Relaxed structures: Mg3PSb

In Mg3PSb at 2 GPa, every Mg atom was replaced by Cu or Cd. Each began in the structure of Mg3PSb, and the atoms and the lattice relaxed at 2 GPa within its symmetry.

Cu3PSb (P3m1), at 2 GPa, relaxed in PBEsol (VASP):
{"group": "P3m1", "cell": {"a": 3.69, "c": 6.613}, "sites": [["Cu", "1a", 0, 0, 0.9222], ["Cu", "1b", "1/3", "2/3", 0.4402], ["Cu", "1c", "2/3", "1/3", 0.6426], ["P", "1b", "1/3", "2/3", 0.7845], ["Sb", "1c", "2/3", "1/3", 0.2105]]}

Cd3PSb (P3m1), at 2 GPa, relaxed in PBEsol (VASP):
{"group": "P3m1", "cell": {"a": 4.277, "c": 7.222}, "sites": [["Cd", "1a", 0, 0, 0.9726], ["Cd", "1b", "1/3", "2/3", 0.4033], ["Cd", "1c", "2/3", "1/3", 0.6418], ["P", "1b", "1/3", "2/3", 0.7739], ["Sb", "1c", "2/3", "1/3", 0.2085]]}
